Relaxed structures: BiTeBr

In BiTeBr, every Te atom was replaced by S or Se. Each began in the structure of BiTeBr, and the atoms and the lattice relaxed within its symmetry.

BiTeBr (P21/m), relaxed in HSE06+D3 (VASP):
{"group": "P2_1/m", "cell": {"a": 7.336, "b": 4.281, "c": 7.501, "beta": 110.88}, "sites": [["Bi", "2e", 0.4935, 0.25, 0.2337], ["Br", "2e", 0.2485, 0.25, 0.4936], ["Te", "2e", 0.236, 0.75, 0.9898]]}

BiTeBr (P21/m), relaxed in rVV10 (our DFT code):
{"group": "P2_1/m", "cell": {"a": 7.179, "b": 4.348, "c": 7.561, "beta": 111.38}, "sites": [["Bi", "2e", 0.4936, 0.25, 0.2366], ["Br", "2e", 0.2305, 0.25, 0.4892], ["Te", "2e", 0.2225, 0.75, 0.9865]]}

BiSBr (P21/m), relaxed in HSE06+D3 (VASP):
{"group": "P2_1/m", "cell": {"a": 6.969, "b": 4.082, "c": 7.269, "beta": 112.01}, "sites": [["Bi", "2e", 0.4883, 0.25, 0.2179], ["Br", "2e", 0.235, 0.25, 0.4975], ["S", "2e", 0.2684, 0.75, 0.9876]]}

BiSBr (P21/m), relaxed in rVV10 (our DFT code):
{"group": "P2_1/m", "cell": {"a": 6.738, "b": 4.117, "c": 7.351, "beta": 112.48}, "sites": [["Bi", "2e", 0.4866, 0.25, 0.2203], ["Br", "2e", 0.218, 0.25, 0.481], ["S", "2e", 0.2501, 0.75, 0.9893]]}

BiSBr (P21/m), relaxed in r2SCAN+D3(BJ) (our DFT code):
{"group": "P2_1/m", "cell": {"a": 6.818, "b": 4.072, "c": 7.244, "beta": 111.95}, "sites": [["Bi", "2e", 0.4863, 0.25, 0.2191], ["Br", "2e", 0.2269, 0.25, 0.4917], ["S", "2e", 0.2595, 0.75, 0.9881]]}

BiSBr (P21/m), relaxed in LDA (CP2K):
{"group": "P2_1/m", "cell": {"a": 6.616, "b": 4.015, "c": 7.151, "beta": 112.7}, "sites": [["Bi", "2e", 0.4874, 0.25, 0.2215], ["Br", "2e", 0.2152, 0.25, 0.4806], ["S", "2e", 0.2484, 0.75, 0.9859]]}

BiSeBr (P21/m), relaxed in HSE06+D3 (VASP):
{"group": "P2_1/m", "cell": {"a": 7.045, "b": 4.142, "c": 7.325, "beta": 110.68}, "sites": [["Bi", "2e", 0.4921, 0.25, 0.2249], ["Br", "2e", 0.238, 0.25, 0.4949], ["Se", "2e", 0.2522, 0.75, 0.994]]}

BiSeBr (P21/m), relaxed in rVV10 (our DFT code):
{"group": "P2_1/m", "cell": {"a": 6.808, "b": 4.195, "c": 7.428, "beta": 111.31}, "sites": [["Bi", "2e", 0.4897, 0.25, 0.2259], ["Br", "2e", 0.2221, 0.25, 0.486], ["Se", "2e", 0.2323, 0.75, 0.9911]]}

BiSeBr (P21/m), relaxed in r2SCAN+D3(BJ) (our DFT code):
{"group": "P2_1/m", "cell": {"a": 6.88, "b": 4.134, "c": 7.309, "beta": 110.78}, "sites": [["Bi", "2e", 0.4904, 0.25, 0.2255], ["Br", "2e", 0.2293, 0.25, 0.491], ["Se", "2e", 0.2426, 0.75, 0.993]]}

BiSeBr (P21/m), relaxed in LDA (CP2K):
{"group": "P2_1/m", "cell": {"a": 6.672, "b": 4.082, "c": 7.226, "beta": 111.36}, "sites": [["Bi", "2e", 0.4914, 0.25, 0.2271], ["Br", "2e", 0.2189, 0.25, 0.4842], ["Se", "2e", 0.2332, 0.75, 0.9908]]}

BiSeBr (P21/m), held on the lattice of BiTeBr, relaxed in HSE06+D3 (VASP):
{"group": "P2_1/m", "cell": {"a": 7.338, "b": 4.283, "c": 7.502, "beta": 110.88}, "sites": [["Bi", "2e", 0.4928, 0.25, 0.2204], ["Br", "2e", 0.2581, 0.25, 0.5114], ["Se", "2e", 0.267, 0.75, 0.993]]}

BiSeBr (P21/m), held on the lattice of BiTeBr, relaxed in rVV10 (our DFT code):
{"group": "P2_1/m", "cell": {"a": 7.167, "b": 4.355, "c": 7.562, "beta": 111.46}, "sites": [["Bi", "2e", 0.4918, 0.25, 0.2241], ["Br", "2e", 0.2409, 0.25, 0.4957], ["Se", "2e", 0.2519, 0.75, 0.9944]]}

BiSeBr (P21/m), held on the lattice of BiTeBr, relaxed in r2SCAN+D3(BJ) (our DFT code):
{"group": "P2_1/m", "cell": {"a": 7.252, "b": 4.283, "c": 7.454, "beta": 110.84}, "sites": [["Bi", "2e", 0.4923, 0.25, 0.2225], ["Br", "2e", 0.2501, 0.25, 0.5046], ["Se", "2e", 0.2617, 0.75, 0.9948]]}

BiSeBr (P21/m), held on the lattice of BiTeBr, relaxed in LDA (CP2K):
{"group": "P2_1/m", "cell": {"a": 7.043, "b": 4.231, "c": 7.361, "beta": 111.43}, "sites": [["Bi", "2e", 0.492, 0.25, 0.2247], ["Br", "2e", 0.2401, 0.25, 0.496], ["Se", "2e", 0.2537, 0.75, 0.993]]}
